Crystal record: In4GeTe7 (P-3m1)

In4GeTe7 was modelled from Sc4GeTe7 (P-3m1; itself made from GeSb4Te7 by substitution) by replacing Sc by In.

How was it computed?
Structure relaxed by r2SCAN+rVV10 in the program VASP. Also run on that structure: vdW-DF-cx (Quantum ESPRESSO) and all-electron LDA (FLEUR). Relaxed separately: rev-vdW-DF2 (VASP).

Computing times, on virtual CPUs of a shared Intel Xeon server
Method | k-points | One run
r2SCAN+rVV10 (VASP) | 9×9×2 | not given
rev-vdW-DF2 (VASP) | 9×9×2 | not given
vdW-DF-cx (Quantum ESPRESSO) | 9×9×2 | 4.4 min on 8 CPUs
LDA (FLEUR) | 9×9×2 | not given
r2SCAN (VASP) | 9×9×2 | not given
One run is the wall time to compute the 12-atom cell from scratch, at fixed geometry with those k-points, plus any analysis of its bands, orbitals and charges, which differs between methods.

The density of states is a broadened average over interpolated bands, and can be 20% or more from the value at the Fermi level itself.

What does the calculation predict?
Property | r2SCAN+rVV10 | rev-vdW-DF2 | vdW-DF-cx | LDA
Formation energy (eV/atom) | −0.310 | −0.214 | n/a | n/a
Volume per atom (Å³) | 30.61 | 30.35 | n/a | n/a
Density of states within 0.4 eV of E_F (states/eV per atom) | 0.32 | 0.39 | 0.40 | 0.41

It has no band gap in r2SCAN+rVV10, and the states at the Fermi level are mainly Te p.

Where are the atoms?
data_In4GeTe7
_symmetry_space_group_name_H-M 'P-3m1'
_symmetry_Int_Tables_number 164
_cell_length_a 4.254
_cell_length_b 4.254
_cell_length_c 23.438
_cell_angle_alpha 90
_cell_angle_beta 90
_cell_angle_gamma 120
loop_
_atom_site_label
_atom_site_fract_x
_atom_site_fract_y
_atom_site_fract_z
In1 0.3333 0.6667 0.0841
In2 0.3333 0.6667 0.3435
Ge1 0 0 0.5
Te1 0.6667 0.3333 0.1479
Te2 0 0 0.2805
Te3 0.6667 0.3333 0.4294
Te4 0 0 0